Crystal record: LiMnSSe (Cm)

LiMnSSe was derived from LiVSSe (P3m1; itself made from LiVS2 by substitution) by replacing V by Mn.

Method
We optimised the atoms and lattice with plane-wave PBE in Quantum ESPRESSO, keeping the symmetry. We then ran LAK (VASP) on the result.

Computing times, on virtual CPUs of a shared server
Method | k-points | One run
PBE (Quantum ESPRESSO) | 11×7×11 | 4.8 min on 16 CPUs
LAK (VASP) | 11×7×11 | not given
One run is the wall time to compute the 8-atom cell from scratch, at fixed geometry with those k-points, plus any analysis of its bands, orbitals and charges, which differs between methods.

The density of states is a broadened average over interpolated bands, and can be 20% or more from the value at the Fermi level itself. The formation energy's elemental references include antiferromagnetic fcc Mn and the S8 molecule. Bulk LiMnSSe was computed with one antiparallel order, which can lower its symmetry. At its relaxed geometry under PBE, the parallel order ends about 80 meV per magnetic atom higher, and no other order was tried.

Structure
{"space_group": "Cm (No. 8)", "abc_angstrom": [6.116, 3.651, 6.22], "angles": [90, 91.7, 90], "sites": [["Li", "2a", 0, 0, 0.5172], ["S", "2a", 0.6698, 0, 0.7734], ["Mn", "2a", 0.999, 0, 0.9847], ["Se", "2a", 0.3312, 0, 0.2247]]}

Stability
The machine-learned potential MACE-MPA-0 relaxes the crystal into a higher symmetry, or very nearly so.

Properties
Formation energy (eV/atom): PBE gives −0.832
Volume per atom (Å³): PBE gives 17.35
Density of states within 0.4 eV of E_F (states/eV per atom): PBE gives 0.37, LAK gives 0.31

It has no band gap in PBE.